Relaxed structures: HfZr2Se6

In HfZr2Se6, one Zr atom in 8 was replaced by Sc, V or Bi. All runs used one cell of 36 atoms, in which the atoms and the lattice relaxed.

Sc substituting for Zr in HfZr2Se6 (P-3m1), 1 in 8, relaxed in PBE+D3(BJ) (VASP):
{"group": "P3m1", "cell": {"a": 7.469, "c": 17.927}, "sites": [["Hf", "1a", 0, 0, 0.0007], ["Hf", "3d", 0.5, 0.0001, 0.0009], ["Sc", "1a", 0, 0, 0.3336], ["Se", "1b", "1/3", "2/3", 0.2442], ["Se", "1b", "1/3", "2/3", 0.5765], ["Se", "1b", "1/3", "2/3", 0.9129], ["Se", "1c", "2/3", "1/3", 0.0885], ["Se", "1c", "2/3", "1/3", 0.4231], ["Se", "1c", "2/3", "1/3", 0.7549], ["Se", "3d", 0.1665, 0.3331, 0.0884], ["Se", "3d", 0.1667, 0.3335, 0.7549], ["Se", "3d", 0.1671, 0.3343, 0.4218], ["Se", "3d", 0.333, 0.1665, 0.5766], ["Se", "3d", 0.3334, 0.1667, 0.9128], ["Se", "3d", 0.3341, 0.167, 0.2454], ["Zr", "1a", 0, 0, 0.6658], ["Zr", "3d", 0.0001, 0.5, 0.6655], ["Zr", "3d", 0.5, 0, 0.3335]]}

Bi substituting for Zr in HfZr2Se6 (P-3m1), 1 in 8, spin-polarized, relaxed in PBE+D3(BJ) (VASP):
{"group": "P3m1", "cell": {"a": 7.539, "c": 17.984}, "sites": [["Bi", "1a", 0, 0, 0.3343], ["Hf", "1a", 0, 0, 0], ["Hf", "3d", 0.0003, 0.5002, 0.9997], ["Se", "1b", "1/3", "2/3", 0.2447], ["Se", "1b", "1/3", "2/3", 0.579], ["Se", "1b", "1/3", "2/3", 0.9127], ["Se", "1c", "2/3", "1/3", 0.0859], ["Se", "1c", "2/3", "1/3", 0.4225], ["Se", "1c", "2/3", "1/3", 0.755], ["Se", "3d", 0.1665, 0.333, 0.7547], ["Se", "3d", 0.1668, 0.3337, 0.0863], ["Se", "3d", 0.1773, 0.3546, 0.4249], ["Se", "3d", 0.333, 0.1665, 0.913], ["Se", "3d", 0.3337, 0.1668, 0.5786], ["Se", "3d", 0.3535, 0.1767, 0.2426], ["Zr", "1a", 0, 0, 0.6663], ["Zr", "3d", 0.5001, 0.0001, 0.3335], ["Zr", "3d", 0.5001, 0.0003, 0.6666]]}
